Relaxed structures: ZrTiO4

In ZrTiO4, a fraction x of the Zr atoms was replaced by Hf. Every composition used one cell of 12 atoms with 2 of these sites, and the atoms and the lattice relaxed.

HfZrTi2O8 (Pm), unstable to distortion according to a learned potential, relaxed in PBE (Quantum ESPRESSO):
{"group": "Pm", "cell": {"a": 5.355, "b": 3.442, "c": 7.427, "beta": 103.27}, "sites": [["Hf", "1b", 0.2454, 0.5, 0.1685], ["O", "1a", 0.3836, 0, 0.6403], ["O", "1a", 0.4372, 0, 0.1376], ["O", "1a", 0.9064, 0, 0.6035], ["O", "1a", 0.9408, 0, 0.1266], ["O", "1b", 0.0633, 0.5, 0.8756], ["O", "1b", 0.093, 0.5, 0.3964], ["O", "1b", 0.5621, 0.5, 0.8623], ["O", "1b", 0.6146, 0.5, 0.3586], ["Ti", "1a", 0.777, 0, 0.3346], ["Ti", "1b", 0.2222, 0.5, 0.6648], ["Zr", "1a", 0.7543, 0, 0.8312]]}

HfTiO4 (P21/m), unstable to distortion according to a learned potential, relaxed in PBE (Quantum ESPRESSO):
{"group": "P2_1/m", "cell": {"a": 5.342, "b": 3.427, "c": 7.439, "beta": 103.49}, "sites": [["Hf", "2e", 0.2444, 0.75, 0.1685], ["O", "2e", 0.061, 0.75, 0.8752], ["O", "2e", 0.0915, 0.75, 0.3956], ["O", "2e", 0.3862, 0.25, 0.6397], ["O", "2e", 0.4374, 0.25, 0.1374], ["Ti", "2e", 0.2221, 0.75, 0.6647]]}
